Relaxed structures: RhCuAl

In RhCuAl, a fraction x of the Cu atoms was replaced by Ni. Every composition used one cell of 12 atoms with 4 of these sites, and the atoms and the lattice relaxed.

RhCuAl (Fmmm), relaxed in r2SCAN (VASP):
{"group": "Fmmm", "cell": {"a": 5.658, "b": 7.972, "c": 8.417}, "sites": [["Al", "8i", 0, 0, 0.2802], ["Cu", "8h", 0, 0.2494, 0.5], ["Rh", "8f", 0.25, 0.25, 0.25]]}

RhCuAl (Fmmm), relaxed in N12 (VASP) (doubtful: it relaxed to a cell whose proportions differ from the given one's by over 8%):
{"group": "Fmmm", "cell": {"a": 5.613, "b": 7.411, "c": 8.484}, "sites": [["Al", "8i", 0, 0, 0.3282], ["Cu", "8h", 0, 0.1845, 0], ["Rh", "8f", 0.25, 0.25, 0.25]]}

Rh4Cu3NiAl4 (Amm2), relaxed in PBEsol (VASP):
{"group": "Amm2", "cell": {"a": 5.512, "b": 8.497, "c": 7.843}, "sites": [["Al", "4d", 0, 0.1962, 0.5029], ["Al", "4e", 0.5, 0.178, 0.001], ["Cu", "2a", 0, 0, 0.2424], ["Cu", "2a", 0, 0, 0.764], ["Cu", "2b", 0.5, 0, 0.7317], ["Ni", "2b", 0.5, 0, 0.2448], ["Rh", "8f", 0.2521, 0.2484, 0.2523]]}

Rh4Cu3NiAl4 (Amm2), relaxed in N12 (VASP) (doubtful: this method may have relaxed the cell to another structure than the given one):
{"group": "Amm2", "cell": {"a": 5.56, "b": 8.518, "c": 7.371}, "sites": [["Al", "4d", 0, 0.17, 0.5062], ["Al", "4e", 0.5, 0.1621, 0.0049], ["Cu", "2a", 0, 0, 0.1936], ["Cu", "2a", 0, 0, 0.8247], ["Cu", "2b", 0.5, 0, 0.658], ["Ni", "2b", 0.5, 0, 0.2763], ["Rh", "8f", 0.2516, 0.2488, 0.7563]]}

Rh2CuNiAl2 (Fmm2), relaxed in r2SCAN (VASP):
{"group": "Fmm2", "cell": {"a": 5.487, "b": 8.602, "c": 7.783}, "sites": [["Al", "8c", 0, 0.1758, 0.5041], ["Cu", "4a", 0, 0, 0.2368], ["Ni", "4a", 0, 0, 0.746], ["Rh", "8b", 0.25, 0.25, 0.2545]]}

Rh2CuNiAl2 (Fmm2), relaxed in PBEsol (VASP):
{"group": "Fmm2", "cell": {"a": 5.43, "b": 8.577, "c": 7.78}, "sites": [["Al", "8c", 0, 0.1742, 0.5043], ["Cu", "4a", 0, 0, 0.2321], ["Ni", "4a", 0, 0, 0.75], ["Rh", "8b", 0.25, 0.25, 0.2547]]}

Rh2CuNiAl2 (Fmm2), relaxed in N12 (VASP) (doubtful: it relaxed to a cell whose proportions differ from the given one's by over 8%):
{"group": "Fmm2", "cell": {"a": 5.51, "b": 8.679, "c": 7.221}, "sites": [["Al", "8c", 0, 0.1571, 0.509], ["Cu", "4a", 0, 0, 0.1739], ["Ni", "4a", 0, 0, 0.7877], ["Rh", "8b", 0.25, 0.25, 0.2602]]}

Rh4CuNi3Al4 (Amm2), relaxed in PBEsol (VASP):
{"group": "Amm2", "cell": {"a": 5.332, "b": 8.659, "c": 7.764}, "sites": [["Al", "4d", 0, 0.1702, 0.5009], ["Al", "4e", 0.5, 0.1627, 0.0035], ["Cu", "2a", 0, 0, 0.2272], ["Ni", "2a", 0, 0, 0.7489], ["Ni", "2b", 0.5, 0, 0.2569], ["Ni", "2b", 0.5, 0, 0.7488], ["Rh", "8f", 0.2514, 0.2483, 0.7523]]}

Rh4CuNi3Al4 (Amm2), relaxed in N12 (VASP) (doubtful: it relaxed to a cell whose proportions differ from the given one's by over 8%):
{"group": "Amm2", "cell": {"a": 5.394, "b": 8.803, "c": 7.218}, "sites": [["Al", "4d", 0, 0.1532, 0.5024], ["Al", "4e", 0.5, 0.1493, 0.0056], ["Cu", "2a", 0, 0, 0.1703], ["Ni", "2a", 0, 0, 0.7812], ["Ni", "2b", 0.5, 0, 0.2957], ["Ni", "2b", 0.5, 0, 0.7196], ["Rh", "8f", 0.2507, 0.2495, 0.7543]]}

RhNiAl (Fmmm), relaxed in r2SCAN (VASP):
{"group": "Fmmm", "cell": {"a": 5.283, "b": 7.744, "c": 8.777}, "sites": [["Al", "8i", 0, 0, 0.3404], ["Ni", "8h", 0, 0.2474, 0], ["Rh", "8f", 0.25, 0.25, 0.25]]}

RhNiAl (Fmmm), relaxed in N12 (VASP) (doubtful: it relaxed to a cell whose proportions differ from the given one's by over 8%):
{"group": "Fmmm", "cell": {"a": 5.29, "b": 7.176, "c": 8.948}, "sites": [["Al", "8i", 0, 0, 0.3547], ["Ni", "8h", 0, 0.2111, 0], ["Rh", "8f", 0.25, 0.25, 0.25]]}
